Relaxed structures: Li2ScTlS2Se2

A uniaxial stress strained Li2ScTlS2Se2 along [010]. Positive strain is tensile. Indices refer to the conventional cell of the ordered crystal (P1). The atoms and the rest of the lattice relaxed, so that the only stress is the imposed one.

Li2ScTlS2Se2 (P1), -0.75% uniaxial strain along [010], relaxed in HSE06:
8
Lattice="-5.8369 0.0008 -0.0018 0.0028 5.8937 -0.004 2.9132 -2.9456 -5.8008" pbc="T T T"
Li -2.126 -2.134 -5.8
Se 2.147 -0.735 -4.296
S -0.844 2.278 -4.328
Sc -2.27 0.896 -2.903
Li 0.643 3.607 -2.906
Se -0.736 -0.629 -1.507
S -3.73 2.25 -1.483
Tl -2.284 3.754 -0.007

Li2ScTlS2Se2 (P1), -0.75% uniaxial strain along [010], relaxed in PBEsol:
8
Lattice="-5.7915 0.0005 0.0003 0.0031 5.8446 -0.0003 2.8924 -2.9245 -5.77" pbc="T T T"
Li -2.105 -2.114 -5.766
Se -3.653 -0.758 -4.255
S -0.847 2.271 -4.299
Sc -2.257 0.888 -2.886
Li 0.629 3.564 -2.886
Se -0.705 -0.609 -1.514
S -3.717 2.227 -1.476
Tl -2.257 3.726 -0.004

Li2ScTlS2Se2 (P1), -0.75% uniaxial strain along [010], relaxed in r2SCAN:
8
Lattice="-5.8363 0.0012 -0.0007 0.0024 5.8916 -0.0028 2.9142 -2.9459 -5.8172" pbc="T T T"
Li -2.125 -2.134 -5.815
Se 2.154 -0.747 -4.302
S -0.85 2.284 -4.334
Sc -2.271 0.893 -2.911
Li 0.641 3.605 -2.912
Se -0.726 -0.62 -1.517
S -3.737 2.243 -1.491
Tl -2.28 3.754 -0.005

Li2ScTlS2Se2 (P1), -1.5% uniaxial strain along [010], relaxed in HSE06:
8
Lattice="-5.7928 0.0013 -0.0016 0.0023 5.9096 -0.0047 2.8916 -2.9531 -5.8188" pbc="T T T"
Li -2.108 -2.14 -5.815
Se 2.133 -0.735 -4.311
S -0.84 2.284 -4.342
Sc -2.253 0.898 -2.908
Li 0.638 3.618 -2.92
Se -0.725 -0.632 -1.51
S -3.708 2.257 -1.488
Tl -2.267 3.764 -0.009

Li2ScTlS2Se2 (P1), -1.5% uniaxial strain along [010], relaxed in PBEsol:
8
Lattice="-5.7477 0.0006 0.0007 0.003 5.8618 -0.0006 2.871 -2.9328 -5.7884" pbc="T T T"
Li -2.087 -2.12 -5.782
Se -3.623 -0.758 -4.27
S -0.844 2.276 -4.313
Sc -2.241 0.89 -2.89
Li 0.624 3.576 -2.901
Se -0.693 -0.613 -1.517
S -3.694 2.235 -1.48
Tl -2.24 3.737 -0.006

Li2ScTlS2Se2 (P1), -1.5% uniaxial strain along [010], relaxed in r2SCAN:
8
Lattice="-5.7922 0.0016 -0.0003 0.002 5.9079 -0.0031 2.8928 -2.954 -5.8356" pbc="T T T"
Li -2.107 -2.139 -5.83
Se 2.14 -0.748 -4.317
S -0.846 2.288 -4.348
Sc -2.255 0.895 -2.916
Li 0.635 3.616 -2.925
Se -0.715 -0.622 -1.521
S -3.714 2.251 -1.495
Tl -2.263 3.765 -0.007

Li2ScTlS2Se2 (P1), -2.25% uniaxial strain along [010], relaxed in HSE06:
8
Lattice="-5.7487 0.0024 -0.0011 0.001 5.9248 -0.0058 2.8708 -2.9602 -5.8376" pbc="T T T"
Li -2.089 -2.143 -5.831
S -0.837 2.288 -4.357
Se 2.119 -0.737 -4.327
Sc -2.236 0.901 -2.914
Li 0.631 3.629 -2.934
Se -0.714 -0.633 -1.514
S -3.685 2.265 -1.493
Tl -2.25 3.774 -0.011

Li2ScTlS2Se2 (P1), -2.25% uniaxial strain along [010], relaxed in PBEsol:
8
Lattice="-5.7039 0.0027 0.0009 0.0007 5.8813 -0.0018 2.8505 -2.9425 -5.8048" pbc="T T T"
Li -2.068 -2.125 -5.796
Se -3.592 -0.756 -4.284
S -0.842 2.281 -4.326
Sc -2.224 0.894 -2.893
Li 0.618 3.59 -2.915
Se -0.681 -0.616 -1.521
S -3.673 2.246 -1.485
Tl -2.224 3.75 -0.008

Li2ScTlS2Se2 (P1), -2.25% uniaxial strain along [010], relaxed in r2SCAN:
8
Lattice="-5.7481 0.0022 0 0.0013 5.9255 -0.0038 2.8714 -2.9624 -5.8534" pbc="T T T"
Li -2.091 -2.145 -5.846
S -0.842 2.295 -4.361
Se -3.622 -0.744 -4.332
Sc -2.236 0.898 -2.921
Li 0.631 3.629 -2.94
Se -0.704 -0.626 -1.524
S -3.692 2.258 -1.5
Tl -2.248 3.776 -0.01

Li2ScTlS2Se2 (P1), -2.25% uniaxial strain along [010], other dimensions held, relaxed in HSE06:
8
Lattice="-5.7487 0.0004 -0.0021 0.0031 5.8767 -0.004 2.8686 -2.9369 -5.7838" pbc="T T T"
Li -2.093 -2.127 -5.78
Se 2.117 -0.747 -4.284
S -0.835 2.282 -4.317
Sc -2.238 0.892 -2.89
Li 0.63 3.597 -2.903
Se -0.703 -0.627 -1.501
S -3.694 2.245 -1.478
Tl -2.247 3.743 -0.009

Li2ScTlS2Se2 (P1), -2.25% uniaxial strain along [010], other dimensions held, relaxed in PBEsol:
8
Lattice="-5.704 0 0 0.0035 5.8275 0 2.8482 -2.916 -5.7518" pbc="T T T"
Li -2.071 -2.106 -5.746
S -0.84 2.273 -4.287
Se -3.595 -0.772 -4.242
Sc -2.226 0.883 -2.871
Li 0.615 3.553 -2.883
Se -0.67 -0.607 -1.508
S -3.68 2.225 -1.47
Tl -2.218 3.716 -0.006

Li2ScTlS2Se2 (P1), -2.25% uniaxial strain along [010], other dimensions held, relaxed in r2SCAN:
8
Lattice="-5.7481 0.0007 -0.0009 0.0028 5.8762 -0.0024 2.8697 -2.9383 -5.7986" pbc="T T T"
Li -2.093 -2.127 -5.793
Se -3.624 -0.757 -4.29
S -0.841 2.288 -4.321
Sc -2.238 0.889 -2.897
Li 0.629 3.596 -2.908
Se -0.693 -0.619 -1.511
S -3.7 2.239 -1.484
Tl -2.244 3.744 -0.008
